Relaxed structures: ReAg2Cl6

One point defect at a time was put into ReAg2Cl6: Ag vacancy; Re vacancy; Ag-on-Re antisite. The perfect cell has 36 atoms. Its lattice was held, and the atoms relaxed.

ReAg2Cl6 (R-3), spin-polarized, not the ground state, relaxed in rVV10:
{"group": "R-3", "cell": {"a": 6.563, "c": 16.895}, "sites": [["Ag", "6c", 0, 0, 0.2612], ["Cl", "18f", 0.0127, 0.399, 0.2483], ["Re", "3b", 0, 0, 0.5]]}

A neutral Ag vacancy in ReAg2Cl6 (R-3), 36-atom cell, spin-polarized, not the ground state, relaxed in rVV10:
{"group": "R3", "cell": {"a": 13.126, "c": 16.895}, "sites": [["Ag", "3a", 0, 0, 0.2543], ["Ag", "9b", 0.0012, 0.5011, 0.7614], ["Ag", "9b", 0.005, 0.5042, 0.2708], ["Cl", "9b", 0.0037, 0.6989, 0.7499], ["Cl", "9b", 0.0112, 0.1938, 0.7492], ["Cl", "9b", 0.0256, 0.1592, 0.4129], ["Cl", "9b", 0.0303, 0.8584, 0.9145], ["Cl", "9b", 0.0308, 0.3559, 0.911], ["Cl", "9b", 0.1405, 0.6753, 0.9115], ["Cl", "9b", 0.1618, 0.132, 0.5754], ["Cl", "9b", 0.178, 0.0357, 0.0829], ["Re", "3a", 0, 0, 0.4953], ["Re", "9b", 0.0077, 0.5039, 0.4976]]}

A neutral Re vacancy in ReAg2Cl6 (R-3), 36-atom cell, spin-polarized, not the ground state, relaxed in rVV10:
{"group": "R-3", "cell": {"a": 13.126, "c": 16.895}, "sites": [["Ag", "6c", 0, 0, 0.3272], ["Ag", "18f", 0.0473, 0.5225, 0.218], ["Cl", "18f", 0.0063, 0.3672, 0.5903], ["Cl", "18f", 0.0091, 0.8292, 0.9034], ["Cl", "18f", 0.0158, 0.1932, 0.7535], ["Cl", "18f", 0.061, 0.1973, 0.4084], ["Re", "9d", 0, 0.5, 0.5]]}

A neutral Ag-on-Re antisite in ReAg2Cl6 (R-3), 36-atom cell, spin-polarized, not the ground state, relaxed in rVV10:
{"group": "R-3", "cell": {"a": 13.126, "c": 16.895}, "sites": [["Ag", "3b", 0, 0, 0.5], ["Ag", "6c", 0, 0, 0.3109], ["Ag", "18f", 0.02, 0.514, 0.2056], ["Cl", "18f", 0.0053, 0.6444, 0.4141], ["Cl", "18f", 0.0135, 0.196, 0.7521], ["Cl", "18f", 0.0209, 0.8446, 0.9092], ["Cl", "18f", 0.0427, 0.1885, 0.408], ["Re", "9d", 0, 0.5, 0.5]]}
